Relaxed structures: LaNi2Sn2

In LaNi2Sn2, every Sn atom was replaced by Si or As. Each began in the structure of LaNi2Sn2, and the atoms and the lattice relaxed within its symmetry.

LaNi2Sn2 (I4/mmm), unstable to distortion according to a learned potential, relaxed in rev-vdW-DF2 (VASP):
{"group": "I4/mmm", "cell": {"a": 4.472, "c": 10.389}, "sites": [["La", "2a", 0, 0, 0], ["Ni", "4d", 0, 0.5, 0.25], ["Sn", "4e", 0, 0, 0.3607]]}

LaNi2Si2 (I4/mmm), relaxed in r2SCAN (VASP):
{"group": "I4/mmm", "cell": {"a": 4.095, "c": 9.698}, "sites": [["La", "2a", 0, 0, 0], ["Ni", "4d", 0, 0.5, 0.25], ["Si", "4e", 0, 0, 0.3649]]}

LaNi2Si2 (I4/mmm), relaxed in PBEsol (GPAW):
{"group": "I4/mmm", "cell": {"a": 4.069, "c": 9.626}, "sites": [["La", "2a", 0, 0, 0], ["Ni", "4d", 0, 0.5, 0.25], ["Si", "4e", 0, 0, 0.3668]]}

LaNi2Si2 (I4/mmm), relaxed in rev-vdW-DF2 (VASP):
{"group": "I4/mmm", "cell": {"a": 4.104, "c": 9.647}, "sites": [["La", "2a", 0, 0, 0], ["Ni", "4d", 0, 0.5, 0.25], ["Si", "4e", 0, 0, 0.3668]]}

LaNi2As2 (I4/mmm), relaxed in r2SCAN (VASP):
{"group": "I4/mmm", "cell": {"a": 4.133, "c": 10.081}, "sites": [["As", "4e", 0, 0, 0.3633], ["La", "2a", 0, 0, 0], ["Ni", "4d", 0, 0.5, 0.25]]}

LaNi2As2 (I4/mmm), relaxed in rev-vdW-DF2 (VASP):
{"group": "I4/mmm", "cell": {"a": 4.144, "c": 10.04}, "sites": [["As", "4e", 0, 0, 0.3653], ["La", "2a", 0, 0, 0], ["Ni", "4d", 0, 0.5, 0.25]]}
